Magnetic moments of ErEu2Rh (Pnma)

The starting structure is that of Er3Rh (Pnma), with the Er on one of its sites replaced by Eu.

VASP relaxed the atoms and the lattice in PBE+U, with PBE PAW potentials (Rh_pv, Eu, Er_3), a 520 eV cutoff, Gaussian smearing of 0.1 eV, U = 6 eV on Eu f and 4×3×4 k-points along the computed cell's own vectors. The spins are collinear and spin–orbit coupling is left out, so no moment has an orbital part. An atom's moment is the part within a sphere round it, so the atoms' moments needn't add up to the cell's. In a test, a search of spin orders like the one below ended with antiparallel spins for three in four known antiferromagnets, and with parallel ones for seven in eight ferromagnets.

Computing times, on virtual CPUs of a shared server
Method | k-points | Work | Runs | Total CPU time
PBE+U (VASP) | 4×3×4 | 1 cell of 16 atoms, relaxed | 5 | 65 h
A total includes any relaxation, mostly from another method's geometry, and further runs for band edges, spin states, other properties or references, whose cells and meshes can differ.

The 4f electrons of Er are frozen in the core, as in Er³⁺, so no computed moment includes theirs. By Hund's rules the free ion has 9 μB, from spin and orbit together, and a crystal's field can lower that. The PBE+U formation energy is against the pure elements, each relaxed by the same method, and has no fitted corrections. In a test on known compounds, such values lay typically 0.05 eV per atom from measured enthalpies, and over 0.18 in one case of ten. It doesn't show whether the crystal is stable against other compounds.

The crystal is orthorhombic (Pnma). Its 16-atom cell in POSCAR format:
ErEu2Rh
1.0
7.5608 0 0
0 9.9222 0
0 0 6.7017
Rh Eu Er
4 8 4
Direct
0.6258 0.75 0.0025
0.8742 0.25 0.5025
0.1258 0.75 0.4975
0.3742 0.25 0.9975
0.1761 0.0675 0.6682
0.3239 0.9325 0.1682
0.6761 0.4325 0.8318
0.8239 0.5675 0.3318
0.8239 0.9325 0.3318
0.6761 0.0675 0.8318
0.3239 0.5675 0.1682
0.1761 0.4325 0.6682
0.951 0.75 0.8423
0.549 0.25 0.3423
0.451 0.75 0.6577
0.049 0.25 0.1577

Spin moments in μB, without the 4f electrons of Er, in the same order of atoms:
PBE+U: −0.10 −0.10 −0.10 −0.10 6.78 6.78 6.78 6.78 6.78 6.78 6.78 6.78 0.11 0.11 0.11 0.11

Property | Method and value
Net spin moment of the 16-atom cell, without the 4f electrons of Er | PBE+U gives 58.51 μB
Formation energy | PBE+U gives −0.328 eV/atom
Volume | PBE+U gives 31.42 Å³ per atom

In PBE+U the state given has parallel spins, and no gap or one of under 0.1 eV. Its spins started with sizes of 7 μB on Eu. The crystal was first relaxed from a start with parallel spins, and two other patterns of signs were then tried at that geometry. The first state is the one given. The nearest other had antiparallel spins that don't cancel, with a net moment of 44.05 μB for this cell, and lay 4 meV per atom of Eu above it. So small a difference leaves the true order open. The relaxation kept the symmetry of the atoms and their starting spins. Any distortions of under 0.02 Å were then averaged out.